Hexagonal YAlSn from first principles

This crystal was modelled from LaAlGe (P-6m2) by replacing Ge by Sn, then replacing La by Y.

How was it computed?
Our DFT code relaxed the cell in r2SCAN, with our DFT code's soft PAW datasets, plane waves to 500 eV, Gaussian smearing of 0.1 eV. That geometry also served for RPA@r2SCAN (VASP). A copy was also relaxed with the hybrid HSE06 (our DFT code) and PBEsol (our DFT code).

Computing times, on virtual CPUs of a shared AMD EPYC server
Method | k-points | One run
r2SCAN (our DFT code) | 10×10×9 | 25 s on 1 CPU
PBEsol (our DFT code) | 10×10×9 | 17 s on 1 CPU
SCAN (VASP) | 10×10×9 | not given
HSE06 (our DFT code) | 8×8×7 | 46 s on 2 CPUs
RPA@r2SCAN (VASP) | n/a | not given
One run is the wall time to compute the 3-atom cell from scratch, at fixed geometry with those k-points, plus any analysis of its bands, orbitals and charges, which differs between methods. The RPA's time for a cell covers about twenty starts of its program, on the primitive cell and several k-meshes, which count as one run.

The RPA's numerical error is about 5 meV per atom in a crystal with a clear gap and 15 in one without, or at times three times that, so it doesn't resolve smaller differences. The Fermi velocity is from interpolated bands, which at times puts it 10 to 20% too low. HSE06 tends to make a metal's bands too wide and its moments too large, so a GGA is often nearer to measurement. The density of states is a broadened average over interpolated bands, and can be 20% or more from the value at the Fermi level itself.

Where are the atoms?
Hexagonal, P-6m2 (No. 187), with a = 4.505 Å, c = 4.060 Å
Al 1d (1/3, 2/3, 1/2)
Sn 1f (2/3, 1/3, 1/2)
Y 1a (0, 0, 0)

What does the calculation predict?
Formation energy (eV/atom): r2SCAN gives −0.511, HSE06 gives −0.527, PBEsol gives −0.499, RPA@r2SCAN gives −0.518
Volume per atom (Å³): r2SCAN gives 23.78, HSE06 gives 23.69, PBEsol gives 23.06
Bulk modulus (GPa): HSE06 gives 69, PBEsol gives 71
Density of states at E_F (states/eV per atom): r2SCAN gives 0.19, HSE06 gives 0.13, PBEsol gives 0.20
Shear modulus (GPa): HSE06 gives 37, PBEsol gives 38
Debye temperature from elasticity (K): HSE06 gives 300, PBEsol gives 303
Highest phonon at Γ (cm⁻¹): r2SCAN gives 331, HSE06 gives 332, PBEsol gives 331
Mean Fermi velocity (10⁵ m/s): r2SCAN gives 4.7, PBEsol gives 4.5

It has no band gap in r2SCAN. It has none in HSE06 either. GAM in the program VASP has no result, as it relaxes the parent to another structure.

What is known of its stability?
At 0 K, r2SCAN finds it unstable, with imaginary vibration at the zone centre (down to 32i cm⁻¹).